Relaxed structures: HfRh2Co

One point defect at a time was put into HfRh2Co: Hf-on-Co antisite; Co-on-Hf antisite; Rh-on-Hf antisite. The perfect cell has 32 atoms. Its lattice was held, and the atoms relaxed.

A neutral Hf-on-Co antisite in HfRh2Co (P4/mmm), 32-atom cell, spin-polarized, relaxed in r2SCAN:
{"group": "I4/mmm", "cell": {"a": 8.066, "c": 14.472}, "sites": [["Co", "2b", 0, 0, 0.5], ["Co", "4c", 0, 0.5, 0], ["Co", "4d", 0, 0.5, 0.25], ["Co", "4e", 0, 0, 0.243], ["Hf", "2a", 0, 0, 0], ["Hf", "8f", 0.25, 0.25, 0.25], ["Hf", "8h", 0.2321, 0.2321, 0.5], ["Rh", "16n", 0, 0.2482, 0.3711], ["Rh", "16n", 0, 0.2576, 0.1215]]}

A neutral Hf-on-Co antisite in HfRh2Co (P4/mmm), 32-atom cell, spin-polarized, relaxed in PBEsol (doubtful: it relaxed to a cell whose proportions differ from the given one's by over 8%):
{"group": "I4/mmm", "cell": {"a": 7.705, "c": 15.077}, "sites": [["Co", "2a", 0, 0, 0], ["Co", "4c", 0, 0.5, 0], ["Co", "4d", 0, 0.5, 0.25], ["Co", "4e", 0, 0, 0.2564], ["Hf", "2b", 0, 0, 0.5], ["Hf", "8f", 0.25, 0.25, 0.25], ["Hf", "8h", 0.2307, 0.2307, 0], ["Rh", "16n", 0, 0.2488, 0.1288], ["Rh", "16n", 0, 0.2568, 0.3771]]}

A neutral Co-on-Hf antisite in HfRh2Co (P4/mmm), 32-atom cell, spin-polarized, relaxed in r2SCAN:
{"group": "I4/mmm", "cell": {"a": 8.066, "c": 14.472}, "sites": [["Co", "2a", 0, 0, 0], ["Co", "8f", 0.25, 0.25, 0.25], ["Co", "8h", 0.2415, 0.2415, 0], ["Hf", "2b", 0, 0, 0.5], ["Hf", "4c", 0, 0.5, 0], ["Hf", "4d", 0, 0.5, 0.25], ["Hf", "4e", 0, 0, 0.2516], ["Rh", "16n", 0, 0.244, 0.1227], ["Rh", "16n", 0, 0.2505, 0.3762]]}

A neutral Co-on-Hf antisite in HfRh2Co (P4/mmm), 32-atom cell, spin-polarized, relaxed in PBEsol (doubtful: it relaxed to a cell whose proportions differ from the given one's by over 8%):
{"group": "I4/mmm", "cell": {"a": 7.705, "c": 15.077}, "sites": [["Co", "2a", 0, 0, 0], ["Co", "8f", 0.25, 0.25, 0.25], ["Co", "8h", 0.2393, 0.2393, 0], ["Hf", "2b", 0, 0, 0.5], ["Hf", "4c", 0, 0.5, 0], ["Hf", "4d", 0, 0.5, 0.25], ["Hf", "4e", 0, 0, 0.2516], ["Rh", "16n", 0, 0.2431, 0.1212], ["Rh", "16n", 0, 0.2511, 0.3754]]}

A neutral Rh-on-Hf antisite in HfRh2Co (P4/mmm), 32-atom cell, spin-polarized, relaxed in r2SCAN:
{"group": "I4/mmm", "cell": {"a": 8.066, "c": 14.472}, "sites": [["Co", "8f", 0.25, 0.25, 0.25], ["Co", "8h", 0.2405, 0.2405, 0], ["Hf", "2b", 0, 0, 0.5], ["Hf", "4c", 0, 0.5, 0], ["Hf", "4d", 0, 0.5, 0.25], ["Hf", "4e", 0, 0, 0.2527], ["Rh", "2a", 0, 0, 0], ["Rh", "16n", 0, 0.2454, 0.1246], ["Rh", "16n", 0, 0.2508, 0.3762]]}

A neutral Rh-on-Hf antisite in HfRh2Co (P4/mmm), 32-atom cell, spin-polarized, relaxed in PBEsol (doubtful: it relaxed to a cell whose proportions differ from the given one's by over 8%):
{"group": "I4/mmm", "cell": {"a": 7.705, "c": 15.077}, "sites": [["Co", "8f", 0.25, 0.25, 0.25], ["Co", "8h", 0.2397, 0.2397, 0], ["Hf", "2b", 0, 0, 0.5], ["Hf", "4c", 0, 0.5, 0], ["Hf", "4d", 0, 0.5, 0.25], ["Hf", "4e", 0, 0, 0.2521], ["Rh", "2a", 0, 0, 0], ["Rh", "16n", 0, 0.2445, 0.1223], ["Rh", "16n", 0, 0.2514, 0.3753]]}
